Orthorhombic HfNiGeSi from first principles

The starting structure is that of NiSi (Pnma), with half of the Ni replaced by Hf and half of the Si replaced by Ge in one ordered arrangement.

Method
Structure relaxed by PBEsol in the program GPAW. Relaxed separately: the machine-learned potential MACE-MPA-0.

Computing times, on virtual CPUs of a shared server
Method | k-points | One run
PBEsol (GPAW) | 10×7×7 | 2.2 min on 4 CPUs
MACE-MPA-0 | n/a | under 1 s on 1 CPU
One run is the wall time to compute the 8-atom cell from scratch, at fixed geometry with those k-points, plus any analysis of its bands, orbitals and charges, which differs between methods.

The density of states is a broadened average over interpolated bands, and can be 20% or more from the value at the Fermi level itself. The properties listed below are for a state with no moment on Ni.

Structure
The crystal is orthorhombic (Pmn21). Its primitive cell in fractional coordinates:
a, b, c = 3.882, 5.728, 5.307 Å; α, β, γ = 90°, 90°, 90°
Si 0 0.8887 0.3733
Si 0.5 0.1113 0.8733
Ni 0.5 0.1108 0.3343
Ni 0 0.8892 0.8343
Ge 0.5 0.7035 0.6484
Ge 0 0.2965 0.1484
Hf 0 0.3749 0.644
Hf 0.5 0.6251 0.144

Properties
Method | Formation energy (eV/atom) | Volume per atom (Å³) | Bulk modulus (GPa) | Density of states at E_F (states/eV per atom)
PBEsol | −0.501 | 14.75 | n/a | 0.33
MACE-MPA-0 | −0.426 | 15.40 | 97 | n/a

It has no band gap in PBEsol, and the states at the Fermi level are mainly Ni d and Hf d.

Stability
At 0 K, MACE-MPA-0 finds no imaginary vibration in a supercell of 64 atoms.